BaFeSb2O6 (R3)

This crystal was built from CaFeBi2O6 (R3) by replacing Bi by Sb, then replacing Ca by Ba.

How was it computed?
Structure relaxed by PBEsol in the program VASP. Also run on that structure: the hybrid HSE12s (VASP). Relaxed separately: the machine-learned potential MACE-MPA-0.

Computing times, on virtual CPUs of a shared Intel Xeon server
Method | k-points | One run
PBEsol (VASP) | 5×5×5 | not given
r2SCAN (VASP) | 5×5×5 | not given
HSE12s (VASP) | 3×3×3 | not given
MACE-MPA-0 | n/a | under 1 s on 1 CPU
PBEsol+DMFT (w2dynamics) | 8×8×8 | 8.4 min on 8 CPUs
One run is the wall time to compute the 10-atom cell from scratch, at fixed geometry with those k-points, plus any analysis of its bands, orbitals and charges, which differs between methods. DMFT's k-points and times are for primitive cells, which can have fewer atoms, and one run covers its bands and all the iterations of its loop.

Spin-orbit coupling is left out of the properties listed below, though the crystal holds Sb. HSE12s is a refit of the screened hybrid HSE06, with more exact exchange of half the range. Bulk BaFeSb2O6 was computed with parallel spins. At its relaxed geometry under PBEsol, one antiparallel start ends about 90 meV per magnetic atom higher, and no other order was tried.

What does the calculation predict?
Property | Method and value
Band gap (eV) | PBEsol gives 0.19, HSE12s gives 1.28
Formation energy (eV/atom) | PBEsol gives −1.627
Spin moment per atom (μB) | PBEsol gives 0.40, HSE12s gives 0.40
Volume per atom (Å³) | PBEsol gives 15.83, MACE-MPA-0 gives 17.89
Bulk modulus (GPa) | PBEsol gives 50
Shear modulus (GPa) | PBEsol gives 14

The PBEsol gap is so narrow that the bands may be crossed or inverted. Dynamical mean-field theory (PBEsol+DMFT in w2dynamics; U = 7.2 eV and J = 0.82 eV on Fe d; a static U of 8 eV on O p and 2 eV on Sb p) describes the paramagnet at 600 K. Such results depend on U and J, and a gap is typically 0.6 eV off. The paramagnet is an insulator, whose states are 90% Fe d just below the gap and 5% just above. It has a gap of about 0.8 eV and unscreened d moments of up to 3.8 μB.

What is known of its stability?
At 0 K, PBEsol finds no imaginary vibration at the zone centre, though r2SCAN in the program VASP finds it unstable, with imaginary vibration at the zone centre (down to 71i cm⁻¹).

Where are the atoms?
The crystal is trigonal (R3). Its primitive cell in POSCAR format:
BaFeSb2O6
1.0
2.7437 1.5841 6.0718
-2.7437 1.5841 6.0718
0 -3.1681 6.0718
O Ba Fe Sb
6 1 1 2
Direct
0.0832 0.6809 0.4792
0.6809 0.4792 0.0832
0.4792 0.0832 0.6809
0.5484 0.881 0.1858
0.881 0.1858 0.5484
0.1858 0.5484 0.881
0.0137 0.0137 0.0137
0.4695 0.4695 0.4695
0.8035 0.8035 0.8035
0.2512 0.2512 0.2512